Computed properties of Cs2Li2BrCl3 (P-4m2)

Cs2Li2BrCl3 was derived from CsLiBr2 (P4/nmm) by replacing 75% of the Br by Cl in an ordered pattern.

How was it computed?
GPAW relaxed the cell in PBE, with GPAW's PBE PAW data sets, plane waves to 450 eV, Gaussian smearing of 0.02 eV. That geometry also served for G0W0@PBEsol (VASP). A copy was also relaxed with the machine-learned potential PET-OMat-S and PBEsol (VASP).

Computing times, on virtual CPUs of a shared server
Method | k-points | One run
PBE (GPAW) | 5×5×3 | 90 s on 2 CPUs
PBEsol (VASP) | 5×5×3 | not given
G0W0@PBEsol (VASP) | 2×2×1 | not given
PET-OMat-S | n/a | under 1 s on 1 CPU
One run is the wall time to compute the 8-atom cell from scratch, at fixed geometry with those k-points, plus any analysis of its bands, orbitals and charges, which differs between methods.

A machine-learned potential finds that this structure, once disturbed, distorts and gains at least 19 meV per atom. The G0W0@PBEsol gap is rough, as its k-mesh is coarse. The formation energy's elemental references include the Br2 molecule.

Where are the atoms?
The crystal is tetragonal (P-4m2). Its primitive cell in POSCAR format:
Cs2Li2BrCl3
1.0
5.0437 0 0
0 5.0437 0
0 0 9.6894
Li Cl Br Cs
2 3 1 2
Direct
0.5 0 0.0871
0 0.5 0.9129
0 0.5 0.67
0.5 0 0.33
0 0 0
0.5 0.5 0
0 0.5 0.307
0.5 0 0.693

What is known of its stability?
At 0 K, PBE finds almost no stiffness against one strain, though local-orbital revPBE+D3(BJ) in the program CP2K finds no imaginary vibration at the zone centre.

What does the calculation predict?
Method | Band gap (eV) | Formation energy (eV/atom) | Volume per atom (Å³) | Harmonic-mean electron mass (m_e)
PBE | 4.58 | −1.890 | 30.81 | 0.411
G0W0@PBEsol | 6.88 | n/a | n/a | n/a
PET-OMat-S | n/a | −1.976 | 30.96 | n/a
PBEsol | 4.65 | −1.903 | 28.82 | 0.392

In PBE the gap is indirect; the valence edge is mainly Br p and Cl p; the conduction edge is mainly Cl s and Cs s.